Trigonal CsNaH2 from first principles

CsNaH2 was derived from CsRbH2 (R3m) by replacing Rb by Na.

The geometry is from r2SCAN (our DFT code, 500 eV cutoff) under symmetry constraints. Single-point runs followed with RPA@r2SCAN (VASP). Values from the hybrid HSE06 (our DFT code) and PBEsol (VASP) follow a separate relaxation.

Computing times, on virtual CPUs of a shared AMD EPYC server
Method | k-points | One run
r2SCAN (our DFT code) | 8×8×8 | 28 s on 1 CPU
PBEsol (VASP) | 8×8×8 | not given
SCAN (GPAW) | 8×8×8 | not given
mBEEF (VASP) | 8×8×8 | not given
B3LYP (VASP) | 4×4×4 | not given
HSE06 (our DFT code) | 4×4×4 | 20 s on 1 CPU
RPA@r2SCAN (VASP) | n/a | not given
One run is the wall time to compute the 4-atom cell from scratch, at fixed geometry with those k-points, plus any analysis of its bands, orbitals and charges, which differs between methods. Semilocal runs correct the energies, forces and stresses of B3LYP (VASP) and HSE06 (our DFT code) for a coarse k-mesh, and a single run's time leaves them out. The RPA's time for a cell covers about twenty starts of its program, on the primitive cell and several k-meshes, which count as one run.

A machine-learned potential finds that this structure, once disturbed, distorts and gains at least 45 meV per atom. The RPA's numerical error is about 5 meV per atom in a crystal with a clear gap and 15 in one without, or at times three times that, so it doesn't resolve smaller differences. The HSE06 k-mesh is coarse, which can put its gap about 0.05 eV off.

Property | r2SCAN | HSE06 | PBEsol | RPA@r2SCAN
Band gap (eV) | 3.10 | 3.59 | 2.40 | n/a
Formation energy (eV/atom) | −0.167 | −0.090 | −0.111 | −0.185
Volume per atom (Å³) | 21.96 | 22.23 | 21.14 | n/a
Mean static permittivity | 13.9 | n/a | 14.8 | n/a
Bulk modulus (GPa) | n/a | n/a | 15 | n/a
Harmonic-mean electron mass (m_e) | n/a | 0.419 | 0.400 | n/a

In r2SCAN the gap is direct; the valence edge is mainly H s; the conduction edge is mainly Cs s and Na s. The cohesive energies that follow leave out zero-point motion and spin-orbit coupling. Auxiliary-field quantum Monte Carlo (AFQMC, in our DFT code with VASP) gives a cohesive energy of 1.82 ± 0.05 eV/atom at the r2SCAN geometry, while PBEsol gives 1.75, r2SCAN gives 1.76, Hartree-Fock gives 1.15 and the RPA on Hartree-Fock's orbitals gives 1.67.

At 0 K, r2SCAN finds no imaginary vibration at the zone centre, though HSE06 finds almost no stiffness against one strain.

The crystal is trigonal (R3m). Its primitive cell in POSCAR format:
CsNaH2
1.0
1.9189 3.3236 0
-1.9189 3.3236 0
0 -2.2157 6.8877
H Na Cs
2 1 1
Direct
0.4321 0.4321 0.2962
0.2311 0.2311 0.6933
0.8309 0.8309 0.4927
0.9999 0.9999 0.9998